Relaxed structures: Sn2S3Se

In Sn2S3Se, a fraction x of the Se atoms was replaced by Te. Every composition used one cell of 12 atoms with 2 of these sites, and the atoms and the lattice relaxed.

Sn2S3Se (P21/m), relaxed in PBE+D3(BJ):
{"group": "P2_1/m", "cell": {"a": 8.682, "b": 3.716, "c": 8.745, "beta": 94.94}, "sites": [["S", "2e", 0.0822, 0.25, 0.1683], ["S", "2e", 0.1647, 0.25, 0.5849], ["S", "2e", 0.3315, 0.75, 0.9173], ["Se", "2e", 0.4306, 0.75, 0.3427], ["Sn", "2e", 0.1242, 0.75, 0.376], ["Sn", "2e", 0.3726, 0.25, 0.1209]]}

Sn4S6TeSe (Pm), relaxed in PBE+D3(BJ):
{"group": "Pm", "cell": {"a": 8.746, "b": 3.76, "c": 8.895, "beta": 94.32}, "sites": [["S", "1a", 0.0848, 0, 0.1732], ["S", "1a", 0.1628, 0, 0.582], ["S", "1a", 0.6689, 0, 0.0859], ["S", "1b", 0.3345, 0.5, 0.9236], ["S", "1b", 0.8413, 0.5, 0.4151], ["S", "1b", 0.9192, 0.5, 0.8279], ["Se", "1b", 0.4302, 0.5, 0.3377], ["Sn", "1a", 0.3713, 0, 0.1202], ["Sn", "1a", 0.8766, 0, 0.6219], ["Sn", "1b", 0.1251, 0.5, 0.3757], ["Sn", "1b", 0.6334, 0.5, 0.8876], ["Te", "1a", 0.5519, 0, 0.6491]]}

Sn2S3Te (P21/m), relaxed in PBE+D3(BJ):
{"group": "P2_1/m", "cell": {"a": 8.769, "b": 3.779, "c": 9.08, "beta": 93.66}, "sites": [["S", "2e", 0.0829, 0.25, 0.1809], ["S", "2e", 0.1576, 0.25, 0.5838], ["S", "2e", 0.3312, 0.75, 0.9196], ["Sn", "2e", 0.1281, 0.75, 0.3813], ["Sn", "2e", 0.3628, 0.25, 0.1089], ["Te", "2e", 0.4561, 0.75, 0.3461]]}
